Relaxed structures: MgHg2ZnS4

In MgHg2ZnS4, every S atom was replaced by Se or Te. Each began in the structure of MgHg2ZnS4, and the atoms and the lattice relaxed within its symmetry.

MgHg2ZnTe4 (Pmm2), relaxed in PBEsol (VASP):
{"group": "Pmm2", "cell": {"a": 4.505, "b": 4.518, "c": 12.797}, "sites": [["Hg", "1a", 0, 0, 0.9989], ["Hg", "1d", 0.5, 0.5, 0.2598], ["Mg", "1d", 0.5, 0.5, 0.7411], ["Te", "1b", 0, 0.5, 0.1288], ["Te", "1b", 0, 0.5, 0.6127], ["Te", "1c", 0.5, 0, 0.3905], ["Te", "1c", 0.5, 0, 0.8669], ["Zn", "1a", 0, 0, 0.5014]]}

MgHg2ZnSe4 (Pmm2), held on the lattice of MgHg2ZnS4, relaxed in PBEsol (VASP):
{"group": "Pmm2", "cell": {"a": 4.013, "b": 4.022, "c": 11.435}, "sites": [["Hg", "1a", 0, 0, 0.9927], ["Hg", "1d", 0.5, 0.5, 0.2637], ["Mg", "1d", 0.5, 0.5, 0.7375], ["Se", "1b", 0, 0.5, 0.1277], ["Se", "1b", 0, 0.5, 0.6158], ["Se", "1c", 0.5, 0, 0.399], ["Se", "1c", 0.5, 0, 0.8564], ["Zn", "1a", 0, 0, 0.5073]]}
